Relaxed structures: Y3Sc4GaN8

One point defect at a time was put into Y3Sc4GaN8: N vacancy (next to 2 Sc and 4 Y); Sc vacancy; Ga interstitial. The perfect cell has 32 atoms. Its lattice was held, and the atoms relaxed.

A neutral N vacancy (next to 2 Sc and 4 Y) in Y3Sc4GaN8 (Pmmm), 32-atom cell, relaxed in PBEsol:
{"group": "Fmm2", "cell": {"a": 6.528, "b": 18.451, "c": 12.986}, "sites": [["Ga", "8b", 0.25, 0.25, 0.2484], ["N", "4a", 0, 0, 0.1235], ["N", "4a", 0, 0, 0.6283], ["N", "4a", 0, 0, 0.8741], ["N", "8c", 0, 0.2486, 0.8682], ["N", "8c", 0, 0.2498, 0.635], ["N", "16e", 0.2476, 0.1288, 0.2501], ["N", "16e", 0.2477, 0.1261, 0.4991], ["Sc", "8c", 0, 0.1276, 0.128], ["Sc", "8c", 0, 0.1277, 0.6262], ["Sc", "8c", 0, 0.1277, 0.8731], ["Sc", "8c", 0, 0.1367, 0.3696], ["Y", "8b", 0.25, 0.25, 0.0031], ["Y", "8d", 0.2481, 0, 0.7494], ["Y", "8d", 0.2485, 0, 0.0005]]}

A neutral Sc vacancy in Y3Sc4GaN8 (Pmmm), 32-atom cell, relaxed in PBEsol:
31
Lattice="6.5284 0 0 3.2642 -6.4928 0 3.2642 0 -9.2254" pbc="T T T"
N 6.528 -4.851 -9.197
N 9.793 -4.852 -9.156
N 9.793 -1.622 -8.915
N 8.178 -6.476 -6.873
N 11.408 -6.476 -6.873
Sc 9.793 -4.854 -6.854
Sc 6.528 -4.844 -6.855
N 4.906 -3.266 -6.864
N 8.151 -3.266 -6.864
Sc 6.528 -1.683 -6.9
Sc 9.793 -1.693 -6.852
N 6.528 -1.81 -4.771
N 6.528 -4.77 -4.628
N 9.793 -4.83 -4.616
Ga 4.961 -3.238 -4.552
Ga 8.095 -3.238 -4.552
N 3.264 -1.729 -4.579
Y 4.932 -0.092 -4.572
Y 8.125 -0.092 -4.572
Sc 9.793 -4.866 -2.399
Sc 6.528 -4.729 -2.436
N 4.764 -3.302 -2.426
N 8.293 -3.302 -2.426
Sc 3.264 -1.67 -2.376
N 5.044 -6.288 -2.331
N 8.013 -6.288 -2.331
Y 4.926 -3.226 -0.056
Y 8.131 -3.226 -0.056
N 3.264 -1.628 -0.06
Y 1.61 -0.008 -0.035
Y 4.918 -0.008 -0.035

A neutral Ga interstitial in Y3Sc4GaN8 (Pmmm), 32-atom cell, relaxed in PBEsol:
33
Lattice="6.5284 0 0 3.2642 -6.4928 0 3.2642 0 -9.2254" pbc="T T T"
Y 4.898 -3.246 -9.194
Sc 6.434 -4.964 -7.012
N 8.057 -3.246 -7.006
Sc 6.434 -1.529 -7.012
N 8.101 -6.472 -6.913
Sc 9.776 -4.828 -6.909
Sc 9.776 -1.665 -6.909
N 8.101 -0.021 -6.913
N 4.815 -3.246 -6.826
Ga 7.318 -3.246 -5.267
N 6.377 -4.831 -4.717
N 6.377 -1.661 -4.717
Y 8.161 -6.407 -4.613
Ga 4.897 -3.246 -4.612
Y 8.161 -0.085 -4.613
N 9.944 -4.832 -4.508
N 3.416 -1.661 -4.508
Ga 9.004 -3.246 -3.959
N 4.978 -3.246 -2.399
N 8.22 -6.472 -2.312
Sc 6.545 -4.828 -2.316
Sc 6.545 -1.665 -2.316
N 1.691 -0.021 -2.312
Sc 3.358 -4.964 -2.214
N 8.263 -3.246 -2.22
Sc 3.358 -1.529 -2.214
N 3.264 -4.887 0
N 6.528 -4.856 0
Y 4.895 -3.246 -0.032
N 3.264 -1.606 0
N 6.528 -1.637 0
Y 1.632 0 0
Y 4.896 0 0
